Relaxed structures: SrFe2ZrO6

In SrFe2ZrO6, every Fe atom was replaced by Al or Ru. Each began in the structure of SrFe2ZrO6, and the atoms and the lattice relaxed within its symmetry.

SrFe2ZrO6 (R32), spin-polarized, unstable to distortion according to a learned potential, relaxed in PBEsol (Quantum ESPRESSO):
{"group": "R32", "cell": {"a": 5.362, "c": 12.781}, "sites": [["Fe", "6c", 0, 0, 0.2529], ["O", "9d", 0, 0.4437, 0], ["O", "9e", 0, 0.6198, 0.5], ["Sr", "3a", 0, 0, 0], ["Zr", "3b", 0, 0, 0.5]]}

SrRu2ZrO6 (R32), held on the lattice of SrFe2ZrO6, spin-polarized, relaxed in PBEsol (Quantum ESPRESSO):
{"group": "R32", "cell": {"a": 5.363, "c": 12.781}, "sites": [["O", "9d", 0, 0.4199, 0], ["O", "9e", 0, 0.6258, 0.5], ["Ru", "6c", 0, 0, 0.2487], ["Sr", "3a", 0, 0, 0], ["Zr", "3b", 0, 0, 0.5]]}
